Relaxed structures: Ti2ZnN

In Ti2ZnN, every Ti atom was replaced by V, Zr or Hf. Each began in the structure of Ti2ZnN, and the atoms and the lattice relaxed within its symmetry.

Ti2ZnN (R-3m), relaxed in optB88-vdW (VASP):
{"group": "R-3m", "cell": {"a": 3.013, "c": 19.958}, "sites": [["N", "3b", 0, 0, 0.5], ["Ti", "6c", 0, 0, 0.2237], ["Zn", "3a", 0, 0, 0]]}

Ti2ZnN (R-3m), relaxed in r2SCAN+D3(BJ)-ATM (our DFT code):
{"group": "R-3m", "cell": {"a": 2.984, "c": 19.887}, "sites": [["N", "3b", 0, 0, 0.5], ["Ti", "6c", 0, 0, 0.224], ["Zn", "3a", 0, 0, 0]]}

Ti2ZnN (R-3m), relaxed in vdW-DF-C09 (SIESTA):
{"group": "R-3m", "cell": {"a": 2.967, "c": 19.922}, "sites": [["N", "3b", 0, 0, 0.5], ["Ti", "6c", 0, 0, 0.2242], ["Zn", "3a", 0, 0, 0]]}

V2ZnN (R-3m), relaxed in optB88-vdW (VASP):
{"group": "R-3m", "cell": {"a": 2.893, "c": 19.414}, "sites": [["N", "3b", 0, 0, 0.5], ["V", "6c", 0, 0, 0.222], ["Zn", "3a", 0, 0, 0]]}

V2ZnN (R-3m), relaxed in r2SCAN+D3(BJ)-ATM (our DFT code):
{"group": "R-3m", "cell": {"a": 2.852, "c": 19.413}, "sites": [["N", "3b", 0, 0, 0.5], ["V", "6c", 0, 0, 0.2224], ["Zn", "3a", 0, 0, 0]]}

V2ZnN (R-3m), relaxed in vdW-DF-C09 (SIESTA):
{"group": "R-3m", "cell": {"a": 2.846, "c": 19.417}, "sites": [["N", "3b", 0, 0, 0.5], ["V", "6c", 0, 0, 0.2226], ["Zn", "3a", 0, 0, 0]]}

Zr2ZnN (R-3m), relaxed in optB88-vdW (VASP):
{"group": "R-3m", "cell": {"a": 3.288, "c": 20.732}, "sites": [["N", "3b", 0, 0, 0.5], ["Zn", "3a", 0, 0, 0], ["Zr", "6c", 0, 0, 0.2271]]}

Zr2ZnN (R-3m), relaxed in r2SCAN+D3(BJ)-ATM (our DFT code):
{"group": "R-3m", "cell": {"a": 3.269, "c": 20.635}, "sites": [["N", "3b", 0, 0, 0.5], ["Zn", "3a", 0, 0, 0], ["Zr", "6c", 0, 0, 0.2274]]}

Zr2ZnN (R-3m), relaxed in vdW-DF-C09 (SIESTA):
{"group": "R-3m", "cell": {"a": 3.256, "c": 20.528}, "sites": [["N", "3b", 0, 0, 0.5], ["Zn", "3a", 0, 0, 0], ["Zr", "6c", 0, 0, 0.2277]]}

Hf2ZnN (R-3m), relaxed in optB88-vdW (VASP):
{"group": "R-3m", "cell": {"a": 3.224, "c": 20.666}, "sites": [["Hf", "6c", 0, 0, 0.2273], ["N", "3b", 0, 0, 0.5], ["Zn", "3a", 0, 0, 0]]}

Hf2ZnN (R-3m), relaxed in r2SCAN+D3(BJ)-ATM (our DFT code):
{"group": "R-3m", "cell": {"a": 3.206, "c": 20.563}, "sites": [["Hf", "6c", 0, 0, 0.2276], ["N", "3b", 0, 0, 0.5], ["Zn", "3a", 0, 0, 0]]}

Hf2ZnN (R-3m), relaxed in vdW-DF-C09 (SIESTA):
{"group": "R-3m", "cell": {"a": 3.192, "c": 20.571}, "sites": [["Hf", "6c", 0, 0, 0.2277], ["N", "3b", 0, 0, 0.5], ["Zn", "3a", 0, 0, 0]]}

V2ZnN (R-3m), held on the lattice of Ti2ZnN, relaxed in r2SCAN (our DFT code):
{"group": "R-3m", "cell": {"a": 2.995, "c": 19.956}, "sites": [["N", "3b", 0, 0, 0.5], ["V", "6c", 0, 0, 0.2188], ["Zn", "3a", 0, 0, 0]]}

V2ZnN (R-3m), held on the lattice of Ti2ZnN, relaxed in PBEsol (our DFT code):
{"group": "R-3m", "cell": {"a": 2.975, "c": 19.845}, "sites": [["N", "3b", 0, 0, 0.5], ["V", "6c", 0, 0, 0.2188], ["Zn", "3a", 0, 0, 0]]}

V2ZnN (R-3m), held on the lattice of Ti2ZnN, relaxed in optB88-vdW (VASP):
{"group": "R-3m", "cell": {"a": 3.013, "c": 19.961}, "sites": [["N", "3b", 0, 0, 0.5], ["V", "6c", 0, 0, 0.219], ["Zn", "3a", 0, 0, 0]]}

V2ZnN (R-3m), held on the lattice of Ti2ZnN, relaxed in r2SCAN+D3(BJ)-ATM (our DFT code):
{"group": "R-3m", "cell": {"a": 2.984, "c": 19.886}, "sites": [["N", "3b", 0, 0, 0.5], ["V", "6c", 0, 0, 0.2192], ["Zn", "3a", 0, 0, 0]]}

V2ZnN (R-3m), held on the lattice of Ti2ZnN, relaxed in vdW-DF-C09 (SIESTA):
{"group": "R-3m", "cell": {"a": 2.967, "c": 19.921}, "sites": [["N", "3b", 0, 0, 0.5], ["V", "6c", 0, 0, 0.2198], ["Zn", "3a", 0, 0, 0]]}
